Relaxed structures: AsS2

In AsS2, every As atom was replaced by P, Sb or Bi. Each began in the structure of AsS2, and the atoms and the lattice relaxed within its symmetry.

AsS2 (C2), relaxed in HSE06+D3 (VASP):
{"group": "C2", "cell": {"a": 14.147, "b": 4.239, "c": 11.7, "beta": 121.79}, "sites": [["As", "4c", 0.1348, 0.0551, 0.4481], ["As", "4c", 0.1814, 0.9342, 0.0533], ["S", "4c", 0.0293, 0.2538, 0.937], ["S", "4c", 0.0839, 0.375, 0.5639], ["S", "4c", 0.1756, 0.7905, 0.8655], ["S", "4c", 0.2057, 0.4137, 0.3652]]}

AsS2 (C2), relaxed in rev-vdW-DF2 (VASP) (doubtful: it relaxed to a cell whose proportions differ from the given one's by over 8%):
{"group": "C2", "cell": {"a": 14.622, "b": 3.923, "c": 11.255, "beta": 124.25}, "sites": [["As", "4c", 0.1279, 0.9985, 0.433], ["As", "4c", 0.1861, 0.9226, 0.0657], ["S", "4c", 0.0316, 0.3023, 0.9373], ["S", "4c", 0.0854, 0.3841, 0.5598], ["S", "4c", 0.1666, 0.8186, 0.8524], ["S", "4c", 0.2065, 0.3963, 0.3528]]}

AsS2 (C2), relaxed in r2SCAN+D3(BJ) (VASP):
{"group": "C2", "cell": {"a": 14.327, "b": 4.118, "c": 11.317, "beta": 122.79}, "sites": [["As", "4c", 0.1321, 0.0349, 0.4415], ["As", "4c", 0.1838, 0.9366, 0.0599], ["S", "4c", 0.0309, 0.2746, 0.937], ["S", "4c", 0.0845, 0.3749, 0.5634], ["S", "4c", 0.1712, 0.8008, 0.8589], ["S", "4c", 0.2069, 0.4005, 0.3583]]}

PS2 (C2), relaxed in HSE06+D3 (VASP):
{"group": "C2", "cell": {"a": 13.522, "b": 4.378, "c": 11.741, "beta": 123.17}, "sites": [["P", "4c", 0.1407, 0.1271, 0.4548], ["P", "4c", 0.1842, 0.9207, 0.046], ["S", "4c", 0.027, 0.1826, 0.9339], ["S", "4c", 0.0897, 0.3876, 0.567], ["S", "4c", 0.1762, 0.7479, 0.8732], ["S", "4c", 0.2023, 0.4563, 0.373]]}

PS2 (C2), relaxed in rev-vdW-DF2 (VASP) (doubtful: it relaxed to a cell whose proportions differ from the given one's by over 8%):
{"group": "C2", "cell": {"a": 13.831, "b": 4.089, "c": 11.19, "beta": 122.79}, "sites": [["P", "4c", 0.1372, 0.0697, 0.4498], ["P", "4c", 0.1826, 0.9367, 0.0519], ["S", "4c", 0.0311, 0.2445, 0.9335], ["S", "4c", 0.0892, 0.3758, 0.568], ["S", "4c", 0.1732, 0.7797, 0.8627], ["S", "4c", 0.2047, 0.4158, 0.3621]]}

PS2 (C2), relaxed in r2SCAN+D3(BJ) (VASP):
{"group": "C2", "cell": {"a": 13.664, "b": 4.239, "c": 11.296, "beta": 122.89}, "sites": [["P", "4c", 0.1396, 0.0983, 0.4527], ["P", "4c", 0.1836, 0.9353, 0.0494], ["S", "4c", 0.0298, 0.2163, 0.9337], ["S", "4c", 0.0892, 0.3776, 0.5683], ["S", "4c", 0.1744, 0.7646, 0.867], ["S", "4c", 0.2041, 0.4302, 0.3663]]}

SbS2 (C2/m), relaxed in HSE06+D3 (VASP):
{"group": "C2/m", "cell": {"a": 15.175, "b": 3.893, "c": 11.812, "beta": 123.55}, "sites": [["S", "4i", 0.0314, 0.5, 0.942], ["S", "4i", 0.0811, 0.5, 0.5534], ["S", "4i", 0.1695, 0, 0.8572], ["S", "4i", 0.2107, 0.5, 0.3585], ["Sb", "4i", 0.1192, 0, 0.4226], ["Sb", "4i", 0.185, 0, 0.0742]]}

SbS2 (C2/m), relaxed in rev-vdW-DF2 (VASP):
{"group": "C2/m", "cell": {"a": 15.471, "b": 3.926, "c": 11.4, "beta": 125.78}, "sites": [["S", "4i", 0.0326, 0.5, 0.9413], ["S", "4i", 0.0813, 0.5, 0.5463], ["S", "4i", 0.1619, 0, 0.8455], ["S", "4i", 0.2126, 0.5, 0.3511], ["Sb", "4i", 0.1131, 0, 0.4021], ["Sb", "4i", 0.1929, 0, 0.0878]]}

PS2 (C2), held on the lattice of AsS2, relaxed in HSE06+D3 (VASP):
{"group": "C2", "cell": {"a": 14.145, "b": 4.241, "c": 11.76, "beta": 122.16}, "sites": [["P", "4c", 0.1423, 0.1031, 0.4543], ["P", "4c", 0.1835, 0.9434, 0.0468], ["S", "4c", 0.0302, 0.2056, 0.9372], ["S", "4c", 0.0857, 0.3642, 0.5637], ["S", "4c", 0.1807, 0.7718, 0.8756], ["S", "4c", 0.2079, 0.4342, 0.3752]]}

PS2 (C2), held on the lattice of AsS2, relaxed in rev-vdW-DF2 (VASP) (doubtful: it relaxed to a cell whose proportions differ from the given one's by over 8%):
{"group": "C2", "cell": {"a": 14.622, "b": 3.923, "c": 11.255, "beta": 124.25}, "sites": [["P", "4c", 0.1372, 0.0566, 0.4454], ["P", "4c", 0.1854, 0.9414, 0.0554], ["S", "4c", 0.0327, 0.2569, 0.937], ["S", "4c", 0.087, 0.3724, 0.5629], ["S", "4c", 0.1719, 0.7876, 0.8622], ["S", "4c", 0.2075, 0.4074, 0.3615]]}

PS2 (C2), held on the lattice of AsS2, relaxed in r2SCAN+D3(BJ) (VASP):
{"group": "C2", "cell": {"a": 14.326, "b": 4.119, "c": 11.328, "beta": 122.88}, "sites": [["P", "4c", 0.1407, 0.0825, 0.451], ["P", "4c", 0.1841, 0.9506, 0.0509], ["S", "4c", 0.0319, 0.2316, 0.9365], ["S", "4c", 0.0862, 0.363, 0.5647], ["S", "4c", 0.1769, 0.7796, 0.8684], ["S", "4c", 0.2082, 0.4149, 0.3675]]}
